Relaxed structures: Sr3Ta2O8

One point defect at a time was put into Sr3Ta2O8: O vacancy (2-fold site); Sr vacancy (4-fold site). The perfect cell has 52 atoms. Its lattice was held, and the atoms relaxed.

Sr3Ta2O8 (R-3m), relaxed in r2SCAN+rVV10:
{"group": "R-3m", "cell": {"a": 5.89, "c": 20.09}, "sites": [["O", "6c", 0, 0, 0.3128], ["O", "18h", 0.009, 0.5045, 0.7677], ["Sr", "3a", 0, 0, 0], ["Sr", "6c", 0, 0, 0.1946], ["Ta", "6c", 0, 0, 0.404]]}

A neutral O vacancy (2-fold site) in Sr3Ta2O8 (R-3m), 52-atom cell, relaxed in r2SCAN:
{"group": "R3m", "cell": {"a": 11.878, "c": 20.081}, "sites": [["O", "3a", 0, 0, 0.3211], ["O", "9b", 0.0156, 0.5078, 0.6876], ["O", "9b", 0.0815, 0.1629, 0.8896], ["O", "9b", 0.0861, 0.1723, 0.4397], ["O", "9b", 0.1635, 0.0818, 0.1085], ["O", "9b", 0.174, 0.087, 0.5734], ["O", "9b", 0.19, 0.38, 0.6443], ["O", "18c", 0.0012, 0.2509, 0.2346], ["O", "18c", 0.0845, 0.4161, 0.4271], ["Sr", "3a", 0, 0, 0.2004], ["Sr", "3a", 0, 0, 0.7921], ["Sr", "3a", 0, 0, 0.9971], ["Sr", "9b", 0.0027, 0.5014, 0.8081], ["Sr", "9b", 0.0125, 0.5062, 0.0007], ["Sr", "9b", 0.1746, 0.3492, 0.5262], ["Ta", "3a", 0, 0, 0.4127], ["Ta", "3a", 0, 0, 0.5939], ["Ta", "9b", 0.0071, 0.5036, 0.596], ["Ta", "9b", 0.1715, 0.3429, 0.7341]]}

A neutral O vacancy (2-fold site) in Sr3Ta2O8 (R-3m), 52-atom cell, relaxed in PBEsol:
{"group": "R3m", "cell": {"a": 11.827, "c": 19.944}, "sites": [["O", "3a", 0, 0, 0.3222], ["O", "9b", 0.0194, 0.5097, 0.6883], ["O", "9b", 0.081, 0.1621, 0.8877], ["O", "9b", 0.087, 0.1741, 0.4404], ["O", "9b", 0.1632, 0.0816, 0.11], ["O", "9b", 0.1753, 0.0876, 0.5739], ["O", "9b", 0.193, 0.386, 0.6435], ["O", "18c", 0.0018, 0.2512, 0.2351], ["O", "18c", 0.085, 0.416, 0.4261], ["Sr", "3a", 0, 0, 0.2014], ["Sr", "3a", 0, 0, 0.7905], ["Sr", "3a", 0, 0, 0.9968], ["Sr", "9b", 0.0036, 0.5018, 0.8088], ["Sr", "9b", 0.0137, 0.5069, 0.0009], ["Sr", "9b", 0.1761, 0.3521, 0.5255], ["Ta", "3a", 0, 0, 0.4146], ["Ta", "3a", 0, 0, 0.5933], ["Ta", "9b", 0.0085, 0.5043, 0.596], ["Ta", "9b", 0.1721, 0.3442, 0.7335]]}

A neutral O vacancy (2-fold site) in Sr3Ta2O8 (R-3m), 52-atom cell, relaxed in r2SCAN+rVV10:
{"group": "R3m", "cell": {"a": 11.78, "c": 20.09}, "sites": [["O", "3a", 0, 0, 0.3216], ["O", "9b", 0.0152, 0.5076, 0.6876], ["O", "9b", 0.0811, 0.1622, 0.8887], ["O", "9b", 0.0865, 0.1731, 0.4405], ["O", "9b", 0.1628, 0.0814, 0.1091], ["O", "9b", 0.1749, 0.0875, 0.5734], ["O", "9b", 0.1918, 0.3837, 0.6443], ["O", "18c", 0.0019, 0.2512, 0.2343], ["O", "18c", 0.0845, 0.4154, 0.427], ["Sr", "3a", 0, 0, 0.2012], ["Sr", "3a", 0, 0, 0.791], ["Sr", "3a", 0, 0, 0.997], ["Sr", "9b", 0.0027, 0.5014, 0.8077], ["Sr", "9b", 0.0142, 0.5071, 0.0008], ["Sr", "9b", 0.1749, 0.3498, 0.5266], ["Ta", "3a", 0, 0, 0.4132], ["Ta", "3a", 0, 0, 0.5945], ["Ta", "9b", 0.0076, 0.5038, 0.5959], ["Ta", "9b", 0.1718, 0.3436, 0.7338]]}

A neutral Sr vacancy (4-fold site) in Sr3Ta2O8 (R-3m), 52-atom cell, spin-polarized, relaxed in r2SCAN (doubtful: the cell's symmetry or starting geometry may have kept it from a lower structure):
{"group": "R3m", "cell": {"a": 11.878, "c": 20.081}, "sites": [["O", "3a", 0, 0, 0.3201], ["O", "3a", 0, 0, 0.7047], ["O", "9b", 0.0839, 0.1677, 0.4462], ["O", "9b", 0.0856, 0.1712, 0.9009], ["O", "9b", 0.1575, 0.0788, 0.0978], ["O", "9b", 0.1712, 0.0856, 0.5835], ["O", "9b", 0.1814, 0.3629, 0.0215], ["O", "9b", 0.1828, 0.3656, 0.6392], ["O", "18c", 0.0043, 0.2454, 0.2297], ["O", "18c", 0.0691, 0.4015, 0.4234], ["Sr", "3a", 0, 0, 0.1935], ["Sr", "3a", 0, 0, 0.9948], ["Sr", "9b", 0.0243, 0.5122, 0.0019], ["Sr", "9b", 0.178, 0.3559, 0.1435], ["Sr", "9b", 0.2019, 0.4037, 0.5184], ["Ta", "3a", 0, 0, 0.4127], ["Ta", "3a", 0, 0, 0.6119], ["Ta", "9b", 0.1712, 0.3424, 0.9302], ["Ta", "9b", 0.1718, 0.3436, 0.7297]]}

A neutral Sr vacancy (4-fold site) in Sr3Ta2O8 (R-3m), 52-atom cell, spin-polarized, relaxed in PBEsol (doubtful: the cell's symmetry or starting geometry may have kept it from a lower structure):
{"group": "R3m", "cell": {"a": 11.827, "c": 19.944}, "sites": [["O", "3a", 0, 0, 0.3194], ["O", "3a", 0, 0, 0.7056], ["O", "9b", 0.0842, 0.1684, 0.4468], ["O", "9b", 0.0852, 0.1704, 0.9008], ["O", "9b", 0.1564, 0.0782, 0.0978], ["O", "9b", 0.1725, 0.0863, 0.5841], ["O", "9b", 0.1826, 0.3652, 0.0221], ["O", "9b", 0.1838, 0.3677, 0.6383], ["O", "18c", 0.0052, 0.2456, 0.2294], ["O", "18c", 0.069, 0.4006, 0.4232], ["Sr", "3a", 0, 0, 0.1932], ["Sr", "3a", 0, 0, 0.9948], ["Sr", "9b", 0.0246, 0.5123, 0.002], ["Sr", "9b", 0.1789, 0.3578, 0.144], ["Sr", "9b", 0.2031, 0.4061, 0.5177], ["Ta", "3a", 0, 0, 0.4128], ["Ta", "3a", 0, 0, 0.6128], ["Ta", "9b", 0.1714, 0.3428, 0.9303], ["Ta", "9b", 0.1721, 0.3441, 0.7294]]}

A neutral Sr vacancy (4-fold site) in Sr3Ta2O8 (R-3m), 52-atom cell, spin-polarized, relaxed in r2SCAN+rVV10 (doubtful: the cell's symmetry or starting geometry may have kept it from a lower structure):
{"group": "R3m", "cell": {"a": 11.78, "c": 20.09}, "sites": [["O", "3a", 0, 0, 0.3206], ["O", "3a", 0, 0, 0.7046], ["O", "9b", 0.0843, 0.1686, 0.4471], ["O", "9b", 0.0848, 0.1696, 0.9001], ["O", "9b", 0.157, 0.0785, 0.0986], ["O", "9b", 0.1723, 0.0862, 0.583], ["O", "9b", 0.1813, 0.3626, 0.0213], ["O", "9b", 0.1836, 0.3673, 0.6394], ["O", "18c", 0.0048, 0.2461, 0.2294], ["O", "18c", 0.069, 0.4001, 0.4235], ["Sr", "3a", 0, 0, 0.1944], ["Sr", "3a", 0, 0, 0.9947], ["Sr", "9b", 0.0253, 0.5127, 0.0018], ["Sr", "9b", 0.1771, 0.3541, 0.1427], ["Sr", "9b", 0.2004, 0.4007, 0.5185], ["Ta", "3a", 0, 0, 0.4134], ["Ta", "3a", 0, 0, 0.6118], ["Ta", "9b", 0.1707, 0.3413, 0.93], ["Ta", "9b", 0.1718, 0.3436, 0.7299]]}
